Crystal record: Li2TeF6 (P-31m)

The starting structure is a calculated one, made by putting other elements into a structure from the Materials Project or the Crystallography Open Database and relaxing it with the learned potential PET-OMat.

Our DFT code relaxed the cell in HSE06, with our DFT code's soft PAW datasets, plane waves to 420 eV, Gaussian smearing of 0.02 eV. That geometry also served for RPA@r2SCAN (VASP). A copy was also relaxed with r2SCAN (our DFT code).

Computing times, on virtual CPUs of a shared AMD EPYC server
Method | k-points | One run
HSE06 (our DFT code) | 6×6×6 | 46 s on 2 CPUs
HSE06 (VASP) | 3×3×3 | not given
r2SCAN (our DFT code) | 6×6×6 | 17 s on 1 CPU
rSCAN (GPAW) | 6×6×6 | not given
TASK (VASP) | 6×6×6 | not given
DD-RSH-CAM (our DFT code) | 4×4×3 | 31 s on 1 CPU
RPA@r2SCAN (VASP) | n/a | not given
HSE06+BSE (VASP) | 7×7×7 | not given
One run is the wall time to compute the 9-atom cell from scratch, at fixed geometry with those k-points, plus any analysis of its bands, orbitals and charges, which differs between methods. One run of DD-RSH-CAM (our DFT code) leaves out the run for its permittivity. Semilocal runs correct the energies, forces and stresses of HSE06 (VASP) for a coarse k-mesh, and a single run's time leaves them out. The time of a method with +BSE in its name includes its semilocal bands and screening, but not the run whose gap it borrows. The RPA's time for a cell covers about twenty starts of its program, on the primitive cell and several k-meshes, which count as one run.

Spin-orbit coupling is left out of the properties listed below, though the crystal holds Te. The RPA's numerical error is about 5 meV per atom in a crystal with a clear gap and 15 in one without, or at times three times that, so it doesn't resolve smaller differences.

The crystal is trigonal (P-31m). Its primitive cell in extended XYZ format, in Å:
9
Lattice="5.0599 0 0 -2.5299 4.382 0 0 0 4.7263" pbc="T T T"
Li 0 2.921 0
Li 2.53 1.461 0
F 1.683 0 1.134
F 3.377 0 3.592
F -0.842 1.458 1.134
F -1.688 2.924 3.592
F 1.688 2.924 1.134
F 0.842 1.458 3.592
Te 0 0 2.363

Li has 6 F at 2.03 Å; Te has 6 F at 2.08 Å.

At 0 K, HSE06 finds it unstable, with imaginary vibration at the zone centre (down to 112i cm⁻¹), though PBEsol in our DFT code finds no imaginary vibration at the zone centre.

Property | HSE06 | r2SCAN | RPA@r2SCAN
Band gap (eV) | 5.48 | 4.57 | n/a
Formation energy (eV/atom) | −2.495 | −2.609 | −2.504
Volume per atom (Å³) | 11.64 | 11.40 | n/a
Harmonic-mean hole mass (m_e) | n/a | 1.42 | n/a

In HSE06 the gap is indirect. The hybrid DD-RSH-CAM in our DFT code disagrees on the band gap, giving 7.76 eV. Excitons were added by the Bethe-Salpeter equation (HSE06+BSE, in VASP), on r2SCAN bands moved rigidly to the gap of HSE06. In tests, such excitons' binding energies lay 10 to 90% above those of published calculations. The ions are held still. In a polar crystal their screening weakens the real binding, at times severalfold if it is well under 1 eV. The equation's k-mesh and limited bands can put its refractive index 5% off, or 10% near the absorption edge. HSE06's gap is often 1 to 3 eV too narrow in a wide-gap crystal, and about 1 eV in a thin film, which puts the excitons too low by as much, and an index up to 15% too high. In HSE06+BSE, the lowest direct exciton's binding energy is 1.59 eV, the lowest bright exciton's energy is 4.00 eV and the mean refractive index at 589 nm is 1.77. The binding energy counts from the smallest direct gap, and that exciton is bright. The cohesive energies that follow leave out zero-point motion and spin-orbit coupling. Auxiliary-field quantum Monte Carlo (AFQMC, in our DFT code with VASP) gives a cohesive energy of 3.74 ± 0.07 eV/atom at the HSE06 geometry, while PBEsol gives 4.08, r2SCAN gives 3.79, Hartree-Fock gives 2.24 and the RPA on Hartree-Fock's orbitals gives 3.41.